Relaxed structures: Sr2PbNbO6

The crystal structure of Sr2PbNbO6 was changed from P4/mmm to P4mm or I4/m. The composition was held, and the atoms and the lattice relaxed within each structure's symmetry.

Sr2PbNbO6 (P4mm), unstable to distortion according to a learned potential, relaxed in PBE:
{"group": "P4mm", "cell": {"a": 4.09, "c": 9.592}, "sites": [["Nb", "1a", 0, 0, 0.2472], ["O", "1a", 0, 0, 0.0152], ["O", "1a", 0, 0, 0.436], ["O", "2c", 0, 0.5, 0.2214], ["O", "2c", 0, 0.5, 0.6961], ["Pb", "1a", 0, 0, 0.7782], ["Sr", "1b", 0.5, 0.5, 0.055], ["Sr", "1b", 0.5, 0.5, 0.5457]]}

Sr2PbNbO6 (I4/m), unstable to distortion according to a learned potential, relaxed in PBE:
{"group": "I4/m", "cell": {"a": 5.895, "c": 8.598}, "sites": [["Nb", "2a", 0, 0, 0], ["O", "4e", 0, 0, 0.232], ["O", "8h", 0.156, 0.6983, 0], ["Pb", "2b", 0, 0, 0.5], ["Sr", "4d", 0, 0.5, 0.25]]}
